Trigonal MgMnC2O6 from first principles

The starting structure is Materials Project mp-2217116.

VASP relaxed the atoms and the lattice in PBE+U, with PBE PAW potentials (C, O, Mg, Mn_pv), a 520 eV cutoff, Gaussian smearing of 0.05 eV, U = 3.9 eV on Mn d and 6×6×6 k-points along the computed cell's own vectors. r2SCAN was run once at that geometry, with no U, from the same starting spins. The spins are collinear and spin–orbit coupling is left out, so no moment has an orbital part. An atom's moment is the part within a sphere round it, so the atoms' moments needn't add up to the cell's. In a test, such moments on V to Ni lay typically 0.2 to 0.4 μB from measured ordered moments. In a test, a search of spin orders like the one below ended with antiparallel spins for three in four known antiferromagnets, and with parallel ones for seven in eight ferromagnets.

Computing times, on virtual CPUs of a shared Intel Xeon server
Method | k-points | Work | Runs | Total CPU time
PBE+U (VASP) | 6×6×6 | 1 cell of 10 atoms, relaxed | 6 | 58 min
r2SCAN (VASP) | 6×6×6 | 1 cell of 10 atoms, fixed geometry | 1 | 10 min
A total includes any relaxation, mostly from another method's geometry, and further runs for band edges, spin states, other properties or references, whose cells and meshes can differ.

The PBE+U formation energy is against the pure elements, each relaxed by the same method but with no U on Mn. It includes the fitted corrections of Wang et al. (2021) that the Materials Project uses: −0.687 eV for each O and −1.668 eV for each Mn. In a test on known compounds, such values lay typically 0.05 eV per atom from measured enthalpies, and over 0.18 in one case of ten. It doesn't show whether the crystal is stable against other compounds.

The crystal is trigonal (R-3). Its 10-atom cell in extended XYZ format, in Å:
10
Lattice="2.3805 1.3744 5.1733 -2.3805 1.3744 5.1733 0 -2.7488 5.1733" pbc="T T T"
C 0 0 3.926
C 0 0 11.594
O 0.697 1.654 6.425
O 1.781 0.223 9.095
O -1.084 1.431 9.095
O 1.084 -1.431 6.425
O -1.781 -0.223 6.425
O -0.697 -1.654 9.095
Mg 0 0 0
Mn 0 0 7.76

Spin moments in μB, in the same order of atoms:
PBE+U: 0.01 0.01 0.02 0.02 0.02 0.02 0.02 0.02 0.00 4.66
r2SCAN: 0.01 0.01 0.02 0.02 0.02 0.02 0.02 0.02 0.00 4.60

Net spin moment of the 10-atom cell: PBE+U gives 5.00 μB, r2SCAN gives 5.00 μB
Formation energy: PBE+U gives −2.237 eV/atom
Volume: PBE+U gives 10.16 Å³ per atom

In PBE+U the state given has parallel spins, and a gap at the computed k-points. Its spins started with sizes of 5 μB on Mn. The crystal was first relaxed from a start with parallel spins, and two other patterns of signs were then tried at that geometry. The first state is the one given. The nearest other had antiparallel spins that cancel, and lay within 1 meV per atom of Mn of it, above or below. So small a difference leaves the true order open. The relaxation kept the symmetry of the atoms and their starting spins. Any distortions of under 0.02 Å were then averaged out.